Crystal record: Ag2TaSbO6 (R-3)

Ag2TaSbO6 was modelled from Li2TaNbO6 (R-3; itself made from LiNbO3 by substitution) by replacing Nb by Sb, then replacing Li by Ag.

Method
We optimised the atoms and lattice with plane-wave PBE in VASP, keeping the symmetry. We then ran the hybrid HSE06@PBE (GPAW) and r2SCAN (VASP) on the result. For comparison we relaxed it with the machine-learned potential SevenNet-l3i5.

Computing times, on virtual CPUs of a shared server
Method | k-points | One run
PBE (VASP) | 6×6×6 | not given
r2SCAN (VASP) | 6×6×6 | not given
HSE06@PBE (GPAW) | 4×4×4 | 4.4 min on 8 CPUs
SevenNet-l3i5 | n/a | 1.1 s on 1 CPU
One run is the wall time to compute the 10-atom cell from scratch, at fixed geometry with those k-points, plus any analysis of its bands, orbitals and charges, which differs between methods.

In PBE, the valence edge lies off the points of symmetry and was only roughly located, which at times puts the hole mass 10% or more off.

Structure
{"space_group": "R-3 (No. 148, hexagonal axes)", "abc_angstrom": [5.557, 5.557, 13.839], "angles": [90, 90, 120], "sites": [["Ag", "6c", 0, 0, 0.2491], ["O", "18f", 0.2332, 0.3332, 0.0832], ["Sb", "3b", 0, 0, 0.5], ["Ta", "3a", 0, 0, 0]]}

Ta has 6 O at 2.01 Å; Ag has 3 O at 2.41 Å; Sb has 6 O at 2.01 Å.

Properties
Property | Method and value
Band gap (eV) | PBE gives 1.58, HSE06@PBE gives 3.38, r2SCAN gives 2.05
Formation energy (eV/atom) | PBE gives −1.458, SevenNet-l3i5 gives −1.453
Volume per atom (Å³) | PBE gives 12.34, SevenNet-l3i5 gives 12.32
Bulk modulus (GPa) | SevenNet-l3i5 gives 178
Harmonic-mean electron mass (m_e) | PBE gives 0.294
Harmonic-mean hole mass (m_e) | PBE gives 1.95, r2SCAN gives 1.96
Highest TO phonon at Γ (cm⁻¹) | PBE gives 819, SevenNet-l3i5 gives 832

In PBE the gap is indirect; the valence edge is mainly Ag d and O p.

Stability
At 0 K, PBE finds no imaginary vibration at the zone centre.